Relaxed structures: Ti8C4O3

One point defect at a time was put into Ti8C4O3: C vacancy (site 3 of 3); Ti vacancy (next to 2 C and 3 O); C interstitial. The perfect cell has 30 atoms. Its lattice was held, and the atoms relaxed.

A neutral C vacancy (site 3 of 3) in Ti8C4O3 (C2/m), 30-atom cell, relaxed in r2SCAN:
29
Lattice="0.0216 -4.301 4.2855 0.0216 4.301 4.2855 -8.5684 0 -0.0034" pbc="T T T"
O -8.552 -2.144 2.148
Ti -8.461 0.011 2.076
C -6.415 0 2.14
Ti -4.37 -0.011 2.205
Ti -6.407 2.099 2.198
Ti -6.427 0.052 4.246
C -8.528 -4.275 4.28
O -4.279 -4.273 4.276
C -2.12 -2.151 4.285
Ti -0.081 -2.221 4.285
Ti -4.16 -2.08 4.285
O -8.53 -0.028 4.29
C -4.282 -0.026 4.286
Ti -2.119 0.012 4.328
Ti -4.246 2.045 4.286
C -6.405 2.151 4.283
C -2.12 2.151 4.285
Ti 0.005 2.256 4.283
Ti -6.383 4.249 4.32
O -4.257 -2.157 6.418
O -8.523 -2.135 6.41
Ti -2.109 -2.086 6.435
Ti -4.206 -0.009 6.356
C -2.11 0 6.427
O -4.265 2.135 6.441
Ti -2.11 2.086 6.42
Ti -6.403 2.202 6.368
Ti -0.013 0.009 6.499
Ti -2.1 -0.012 8.527

A neutral C vacancy (site 3 of 3) in Ti8C4O3 (C2/m), 30-atom cell, relaxed in PBEsol:
29
Lattice="0.0193 -4.2679 4.257 0.0193 4.2679 4.257 -8.4995 0 0.0008" pbc="T T T"
O -8.483 -2.129 2.14
O -4.255 -2.15 2.145
Ti -8.399 0.011 2.076
C -6.365 0 2.129
Ti -4.331 -0.011 2.183
Ti -6.357 2.084 2.185
O -4.249 -4.24 4.247
Ti -6.375 0.051 4.219
C -8.462 -4.244 4.256
Ti -0.081 -2.195 4.256
Ti -4.13 -2.073 4.258
C -2.106 -2.134 4.257
O -8.462 -0.028 4.268
C -4.249 -0.024 4.259
Ti -2.103 0.011 4.298
Ti -4.216 2.046 4.259
C -6.355 2.134 4.258
C -2.106 2.134 4.257
Ti 0.005 2.222 4.255
Ti -6.336 4.217 4.296
Ti -4.171 -0.01 6.324
Ti -6.353 2.183 6.33
O -8.456 -2.118 6.37
O -4.228 -2.139 6.375
Ti -2.095 -2.073 6.392
C -2.096 0 6.386
Ti -0.021 0.01 6.448
Ti -2.096 2.073 6.379
Ti -2.089 -0.011 8.473

A neutral Ti vacancy (next to 2 C and 3 O) in Ti8C4O3 (C2/m), 30-atom cell, relaxed in r2SCAN:
29
Lattice="0.0216 -4.301 4.2855 0.0216 4.301 4.2855 -8.5684 0 -0.0034" pbc="T T T"
Ti -6.462 0 0.085
Ti -6.473 -2.049 2.137
C -6.39 0 2.143
Ti -6.473 2.049 2.137
Ti -4.277 0 2.209
Ti -6.452 0 4.199
Ti -8.537 -2.248 4.27
C -6.414 -2.155 4.283
C -2.111 -2.154 4.285
Ti -4.276 -2.042 4.281
C -4.27 0 4.286
Ti -2.073 0 4.335
Ti -4.276 2.042 4.281
Ti -8.537 2.248 4.27
C -6.414 2.155 4.283
C -2.111 2.154 4.285
O 0.02 0 4.392
O -4.264 -2.147 6.426
Ti -2.054 -2.071 6.428
O 0.033 -2.065 6.422
Ti -4.187 0 6.363
C -2.117 0 6.425
Ti -0.05 0 6.441
O -4.264 2.147 6.426
Ti -2.054 2.071 6.428
O 0.033 2.065 6.422
Ti -2.063 0 8.52
C 0.033 0 8.549
O -4.259 0 8.562

A neutral Ti vacancy (next to 2 C and 3 O) in Ti8C4O3 (C2/m), 30-atom cell, relaxed in PBEsol:
29
Lattice="0.0193 -4.2679 4.257 0.0193 4.2679 4.257 -8.4995 0 0.0008" pbc="T T T"
Ti -6.408 0 0.081
Ti -6.42 -2.043 2.127
C -6.355 0 2.133
Ti -6.42 2.043 2.127
Ti -4.259 0 2.185
Ti -8.47 -2.216 4.246
Ti -6.398 0 4.183
Ti -8.47 2.216 4.246
C -6.361 -2.137 4.258
C -2.099 -2.136 4.255
Ti -4.242 -2.041 4.254
C -4.236 0 4.257
Ti -2.059 0 4.309
Ti -4.242 2.041 4.254
C -6.361 2.137 4.258
C -2.099 2.136 4.255
O 0.016 0 4.35
Ti -4.157 0 6.332
O -4.23 -2.132 6.384
Ti -2.038 -2.06 6.384
O 0.028 -2.063 6.382
C -2.101 0 6.384
Ti -0.045 0 6.401
O -4.23 2.132 6.384
Ti -2.038 2.06 6.384
O 0.028 2.063 6.382
O -4.227 0 8.511
Ti -2.053 0 8.461
C 0.028 0 8.508

A neutral C interstitial in Ti8C4O3 (C2/m), 30-atom cell, relaxed in r2SCAN:
31
Lattice="0.0216 -4.301 4.2855 0.0216 4.301 4.2855 -8.5684 0 -0.0034" pbc="T T T"
Ti -6.516 -2.147 2.143
C -6.482 -0.07 2.14
Ti -8.537 -0.036 2.121
Ti -6.547 2.028 2.143
O -4.359 2.109 2.134
Ti -2.171 2.155 2.146
Ti -4.421 -0.073 2.184
C -0.066 2.071 2.155
Ti -6.432 -0.068 4.241
Ti -0.076 2.135 4.237
Ti -2.199 4.233 4.228
C -6.46 -2.22 4.272
C -2.201 -2.222 4.27
Ti -4.307 -2.119 4.283
C -4.32 -0.067 4.254
Ti -2.19 -0.065 4.34
O -0.027 -0.074 4.31
Ti -4.305 1.986 4.259
C -6.458 2.083 4.299
C -2.203 2.089 4.3
Ti -6.506 4.233 4.327
O -4.347 4.234 4.258
C -0.055 4.226 4.303
Ti -0.072 -2.289 4.361
Ti -4.256 -0.059 6.313
O -6.449 -0.063 6.429
C -2.178 -0.063 6.427
Ti -2.146 2.013 6.428
O -4.334 2.068 6.419
O -0.022 2.066 6.438
Ti -0.089 -0.138 6.499

A neutral C interstitial in Ti8C4O3 (C2/m), 30-atom cell, relaxed in PBEsol:
31
Lattice="0.0193 -4.2679 4.257 0.0193 4.2679 4.257 -8.4995 0 0.0008" pbc="T T T"
C -6.432 -0.069 2.13
Ti -8.472 -0.04 2.112
Ti -6.488 2.019 2.132
O -4.322 2.088 2.123
Ti -2.16 2.136 2.132
C -0.067 2.055 2.139
Ti -4.386 -0.071 2.165
C -6.411 -2.204 4.248
C -2.184 -2.204 4.245
Ti -6.388 -0.068 4.222
C -4.287 -0.067 4.23
Ti -4.273 1.983 4.236
Ti -0.076 2.113 4.213
O -4.312 4.201 4.236
Ti -2.183 4.2 4.201
Ti -0.073 -2.264 4.324
Ti -4.274 -2.117 4.258
Ti -2.172 -0.065 4.312
O -0.033 -0.073 4.276
C -6.41 2.066 4.272
C -2.185 2.072 4.27
Ti -6.454 4.199 4.297
C -0.058 4.194 4.274
Ti -4.233 -0.058 6.287
O -6.403 -0.064 6.389
C -2.162 -0.064 6.385
Ti -2.136 1.999 6.387
Ti -6.442 2.128 6.389
O -4.298 2.058 6.379
O -0.029 2.054 6.395
Ti -0.082 -0.13 6.45
